Relaxed structures: Mg5ZnO6

In Mg5ZnO6, every O atom was replaced by S or Se. Each began in the structure of Mg5ZnO6, and the atoms and the lattice relaxed within its symmetry.

Mg5ZnO6 (C2/m), relaxed in PBEsol (VASP):
{"group": "C2/m", "cell": {"a": 15.501, "b": 2.987, "c": 5.168, "beta": 109.47}, "sites": [["Mg", "2a", 0, 0, 0], ["Mg", "4i", 0.1661, 0, 0.8327], ["Mg", "4i", 0.1676, 0.5, 0.3343], ["O", "4i", 0.0842, 0.5, 0.9217], ["O", "4i", 0.0854, 0, 0.415], ["O", "4i", 0.2496, 0.5, 0.7501], ["Zn", "2d", 0, 0.5, 0.5]]}

Mg5ZnO6 (C2/m), relaxed in LDA (CP2K):
{"group": "C2/m", "cell": {"a": 15.435, "b": 2.973, "c": 5.148, "beta": 109.44}, "sites": [["Mg", "2a", 0, 0, 0], ["Mg", "4i", 0.166, 0, 0.8329], ["Mg", "4i", 0.1674, 0.5, 0.3344], ["O", "4i", 0.0842, 0.5, 0.9213], ["O", "4i", 0.0849, 0, 0.4155], ["O", "4i", 0.2497, 0.5, 0.75], ["Zn", "2d", 0, 0.5, 0.5]]}

Mg5ZnS6 (C2/m), relaxed in PBEsol (VASP):
{"group": "C2/m", "cell": {"a": 18.923, "b": 3.644, "c": 6.314, "beta": 109.41}, "sites": [["Mg", "2a", 0, 0, 0], ["Mg", "4i", 0.1659, 0.5, 0.3336], ["Mg", "4i", 0.1663, 0, 0.8328], ["S", "4i", 0.0807, 0, 0.4192], ["S", "4i", 0.0826, 0.5, 0.9132], ["S", "4i", 0.2497, 0, 0.2509], ["Zn", "2d", 0, 0.5, 0.5]]}

Mg5ZnSe6 (C2/m), relaxed in LDA (CP2K):
{"group": "C2/m", "cell": {"a": 19.87, "b": 3.826, "c": 6.627, "beta": 109.43}, "sites": [["Mg", "2a", 0, 0, 0], ["Mg", "4i", 0.1649, 0.5, 0.3328], ["Mg", "4i", 0.1667, 0, 0.8331], ["Se", "4i", 0.0795, 0, 0.4205], ["Se", "4i", 0.0822, 0.5, 0.9106], ["Se", "4i", 0.2495, 0, 0.2516], ["Zn", "2d", 0, 0.5, 0.5]]}
